Relaxed structures: Ru2Co2NiAl5

Films of Ru2Co2NiAl5 with (010) faces were cut to different thicknesses. Each has the bulk's composition, and bare surfaces. Indices refer to the conventional cell of the ordered crystal (Amm2). The in-plane lattice was held at the bulk's, and all atoms relaxed.

Ru2Co2NiAl5 (Amm2), spin-polarized, relaxed in PBEsol:
{"group": "Amm2", "cell": {"a": 2.961, "b": 4.057, "c": 20.295}, "sites": [["Al", "2a", 0, 0, 0.2016], ["Al", "2a", 0, 0, 0.3984], ["Al", "2a", 0, 0, 0.6005], ["Al", "2a", 0, 0, 0.8032], ["Al", "2a", 0, 0, 0.9965], ["Co", "2b", 0.5, 0, 0.3044], ["Co", "2b", 0.5, 0, 0.9013], ["Ni", "2b", 0.5, 0, 0.4955], ["Ru", "2b", 0.5, 0, 0.0948], ["Ru", "2b", 0.5, 0, 0.7038]]}

The (010) surface of Ru2Co2NiAl5 (Amm2), 4.1 Å film, spin-polarized, relaxed in r2SCAN:
20
Lattice="20.3108 0 0 0 2.9774 0 0 0 15.0286" pbc="T T F"
Al 6.182 0 6.146
Al 14.158 0 6.124
Ru 8.19 1.489 6.183
Al 10.229 0 6.278
Co 12.245 1.489 6.427
Al 1.951 0 6.638
Co 4.071 1.489 6.746
Al 18.28 0 6.834
Ru 16.106 1.489 6.804
Ni 20.296 1.489 6.768
Al 8.125 0 8.194
Ru 5.95 1.489 8.225
Ni 10.14 1.489 8.26
Co 14.227 1.489 8.283
Al 12.106 0 8.391
Co 2.089 1.489 8.602
Al 0.073 0 8.75
Ru 18.346 1.489 8.846
Al 4.003 0 8.905
Al 16.338 0 8.883

The (010) surface of Ru2Co2NiAl5 (Amm2), 4.1 Å film, spin-polarized, relaxed in PBEsol:
20
Lattice="20.2956 0 0 0 2.9605 0 0 0 15.0286" pbc="T T F"
Al 14.08 0 6.124
Al 6.103 0 6.227
Al 10.231 0 6.298
Ru 8.156 1.48 6.384
Co 12.188 1.48 6.545
Al 2.024 0 6.565
Al 18.297 0 6.611
Ni 0.032 1.48 6.73
Ru 16.121 1.48 6.7
Co 4.097 1.48 6.836
Co 14.245 1.48 8.192
Ru 5.973 1.48 8.329
Ni 10.18 1.48 8.299
Al 8.149 0 8.418
Al 12.172 0 8.463
Co 2.041 1.48 8.484
Ru 18.304 1.48 8.645
Al 0.084 0 8.731
Al 16.251 0 8.802
Al 3.932 0 8.905

The (010) surface of Ru2Co2NiAl5 (Amm2), 6.1 Å film, spin-polarized, relaxed in r2SCAN:
30
Lattice="20.3108 0 0 0 2.9774 0 0 0 17.0571" pbc="T T F"
Al 18.288 0 6.447
Al 2.03 0 6.514
Al 6.112 0 6.456
Al 10.197 0 6.472
Al 14.167 0 6.534
Co 4.038 1.489 6.531
Ru 8.186 1.489 6.468
Ru 16.209 1.489 6.45
Ni 0.038 1.489 6.609
Co 12.157 1.489 6.579
Al 0.029 0 8.529
Al 3.997 0 8.529
Al 8.16 0 8.529
Al 12.217 0 8.529
Al 16.198 0 8.529
Co 2 1.489 8.529
Ru 6.05 1.489 8.529
Ni 10.215 1.489 8.529
Co 14.184 1.489 8.529
Ru 18.303 1.489 8.529
Ni 0.038 1.489 10.448
Al 2.03 0 10.543
Al 14.167 0 10.523
Co 4.038 1.489 10.526
Co 12.157 1.489 10.478
Al 6.112 0 10.601
Al 10.197 0 10.585
Al 18.288 0 10.61
Ru 8.186 1.489 10.589
Ru 16.209 1.489 10.607

The (010) surface of Ru2Co2NiAl5 (Amm2), 6.1 Å film, spin-polarized, relaxed in PBEsol:
30
Lattice="20.2956 0 0 0 2.9605 0 0 0 17.0571" pbc="T T F"
Al 6.049 0 6.421
Al 10.21 0 6.437
Al 18.286 0 6.425
Al 2.068 0 6.489
Al 14.13 0 6.494
Ru 8.164 1.48 6.483
Ru 16.189 1.48 6.473
Ni 0.058 1.48 6.623
Co 4.026 1.48 6.609
Co 12.154 1.48 6.66
Al 0.046 0 8.529
Al 4.017 0 8.529
Al 8.172 0 8.529
Al 12.194 0 8.529
Al 16.163 0 8.529
Co 2.014 1.48 8.529
Ru 6.086 1.48 8.529
Ni 10.2 1.48 8.529
Co 14.149 1.48 8.529
Ru 18.282 1.48 8.529
Ni 0.058 1.48 10.434
Co 4.026 1.48 10.448
Co 12.154 1.48 10.398
Al 2.068 0 10.568
Al 6.049 0 10.636
Al 10.21 0 10.62
Al 14.13 0 10.564
Al 18.286 0 10.632
Ru 8.164 1.48 10.574
Ru 16.189 1.48 10.585

The (010) surface of Ru2Co2NiAl5 (Amm2), 8.1 Å film, spin-polarized, relaxed in r2SCAN:
40
Lattice="20.3108 0 0 0 2.9774 0 0 0 19.0857" pbc="T T F"
Al 6.108 0 6.401
Al 18.296 0 6.448
Ru 8.198 1.489 6.448
Al 2.021 0 6.518
Al 10.217 0 6.458
Co 4.019 1.489 6.493
Ru 16.199 1.489 6.477
Al 14.16 0 6.559
Ni 0.055 1.489 6.606
Co 12.162 1.489 6.621
Al 0.035 0 8.541
Al 4.001 0 8.504
Al 8.132 0 8.492
Al 12.223 0 8.546
Al 16.213 0 8.541
Ru 6.037 1.489 8.474
Ni 10.209 1.489 8.542
Ru 18.33 1.489 8.533
Co 2.001 1.489 8.569
Co 14.179 1.489 8.582
Al 2.068 0 10.539
Al 6.058 0 10.545
Al 10.19 0 10.544
Ni 0.054 1.489 10.543
Co 4.024 1.489 10.504
Co 12.156 1.489 10.516
Al 14.156 0 10.582
Al 18.288 0 10.594
Ru 8.175 1.489 10.552
Ru 16.192 1.489 10.612
Al 4.004 0 12.527
Co 2.007 1.489 12.464
Ni 10.211 1.489 12.48
Al 0.062 0 12.628
Al 8.141 0 12.638
Al 12.177 0 12.568
Ru 6.043 1.489 12.609
Co 14.175 1.489 12.592
Ru 18.354 1.489 12.638
Al 16.263 0 12.685

The (010) surface of Ru2Co2NiAl5 (Amm2), 8.1 Å film, spin-polarized, relaxed in PBEsol:
40
Lattice="20.2956 0 0 0 2.9605 0 0 0 19.0857" pbc="T T F"
Al 6.045 0 6.391
Al 18.295 0 6.378
Al 2.063 0 6.47
Al 10.223 0 6.465
Al 14.119 0 6.523
Ru 8.174 1.48 6.491
Ru 16.187 1.48 6.476
Ni 0.077 1.48 6.588
Co 4.01 1.48 6.577
Co 12.15 1.48 6.706
Al 0.048 0 8.509
Al 4.012 0 8.518
Al 8.137 0 8.528
Al 16.189 0 8.523
Co 2.013 1.48 8.544
Ru 6.053 1.48 8.504
Ru 18.312 1.48 8.491
Al 12.203 0 8.588
Ni 10.195 1.48 8.573
Co 14.158 1.48 8.577
Al 2.055 0 10.498
Ni 0.047 1.48 10.513
Co 4.01 1.48 10.509
Co 12.161 1.48 10.541
Al 6.041 0 10.563
Al 10.195 0 10.576
Al 14.159 0 10.568
Al 18.285 0 10.558
Ru 8.164 1.48 10.594
Ru 16.201 1.48 10.582
Co 2.003 1.48 12.38
Ni 10.225 1.48 12.498
Co 14.157 1.48 12.508
Al 0.075 0 12.62
Al 3.971 0 12.562
Al 12.211 0 12.616
Ru 6.039 1.48 12.609
Ru 18.322 1.48 12.594
Al 8.147 0 12.708
Al 16.193 0 12.694
